Relaxed structures: YPdZnSi2

In YPdZnSi2, every Si atom was replaced by Ga or Ge. Each began in the structure of YPdZnSi2, and the atoms and the lattice relaxed within its symmetry.

YPdZnSi2 (I-4m2), relaxed in PBEsol (our DFT code):
{"group": "I-4m2", "cell": {"a": 3.986, "c": 10.34}, "sites": [["Pd", "2d", 0, 0.5, 0.75], ["Si", "4e", 0, 0, 0.3882], ["Y", "2a", 0, 0, 0], ["Zn", "2c", 0, 0.5, 0.25]]}

YPdZnSi2 (I-4m2), relaxed in LDA (VASP):
{"group": "I-4m2", "cell": {"a": 3.959, "c": 10.268}, "sites": [["Pd", "2d", 0, 0.5, 0.75], ["Si", "4e", 0, 0, 0.388], ["Y", "2a", 0, 0, 0], ["Zn", "2c", 0, 0.5, 0.25]]}

YPdZnSi2 (I-4m2), relaxed in r2SCAN+SOC (our DFT code):
{"group": "I-4m2", "cell": {"a": 4.024, "c": 10.369}, "sites": [["Pd", "2d", 0, 0.5, 0.75], ["Si", "4e", 0, 0, 0.3881], ["Y", "2a", 0, 0, 0], ["Zn", "2c", 0, 0.5, 0.25]]}

YPdZnGa2 (I-4m2), relaxed in PBEsol (our DFT code):
{"group": "I-4m2", "cell": {"a": 4.103, "c": 10.511}, "sites": [["Ga", "4e", 0, 0, 0.3849], ["Pd", "2d", 0, 0.5, 0.75], ["Y", "2a", 0, 0, 0], ["Zn", "2c", 0, 0.5, 0.25]]}

YPdZnGa2 (I-4m2), relaxed in LDA (VASP):
{"group": "I-4m2", "cell": {"a": 4.066, "c": 10.389}, "sites": [["Ga", "4e", 0, 0, 0.3849], ["Pd", "2d", 0, 0.5, 0.75], ["Y", "2a", 0, 0, 0], ["Zn", "2c", 0, 0.5, 0.25]]}

YPdZnGa2 (I-4m2), relaxed in r2SCAN+SOC (our DFT code):
{"group": "I-4m2", "cell": {"a": 4.15, "c": 10.503}, "sites": [["Ga", "4e", 0, 0, 0.384], ["Pd", "2d", 0, 0.5, 0.75], ["Y", "2a", 0, 0, 0], ["Zn", "2c", 0, 0.5, 0.25]]}

YPdZnGe2 (I-4m2), relaxed in LDA (VASP):
{"group": "I-4m2", "cell": {"a": 4.014, "c": 10.611}, "sites": [["Ge", "4e", 0, 0, 0.3872], ["Pd", "2d", 0, 0.5, 0.75], ["Y", "2a", 0, 0, 0], ["Zn", "2c", 0, 0.5, 0.25]]}

YPdZnGe2 (I-4m2), held on the lattice of YPdZnSi2, relaxed in r2SCAN (our DFT code):
{"group": "I-4m2", "cell": {"a": 4.024, "c": 10.371}, "sites": [["Ge", "4e", 0, 0, 0.3868], ["Pd", "2d", 0, 0.5, 0.75], ["Y", "2a", 0, 0, 0], ["Zn", "2c", 0, 0.5, 0.25]]}

YPdZnGe2 (I-4m2), held on the lattice of YPdZnSi2, relaxed in PBEsol (our DFT code):
{"group": "I-4m2", "cell": {"a": 3.986, "c": 10.34}, "sites": [["Ge", "4e", 0, 0, 0.387], ["Pd", "2d", 0, 0.5, 0.75], ["Y", "2a", 0, 0, 0], ["Zn", "2c", 0, 0.5, 0.25]]}

YPdZnGe2 (I-4m2), held on the lattice of YPdZnSi2, relaxed in LDA (VASP):
{"group": "I-4m2", "cell": {"a": 3.959, "c": 10.269}, "sites": [["Ge", "4e", 0, 0, 0.387], ["Pd", "2d", 0, 0.5, 0.75], ["Y", "2a", 0, 0, 0], ["Zn", "2c", 0, 0.5, 0.25]]}

YPdZnGe2 (I-4m2), held on the lattice of YPdZnSi2, relaxed in r2SCAN+SOC (our DFT code):
{"group": "I-4m2", "cell": {"a": 4.024, "c": 10.369}, "sites": [["Ge", "4e", 0, 0, 0.3868], ["Pd", "2d", 0, 0.5, 0.75], ["Y", "2a", 0, 0, 0], ["Zn", "2c", 0, 0.5, 0.25]]}
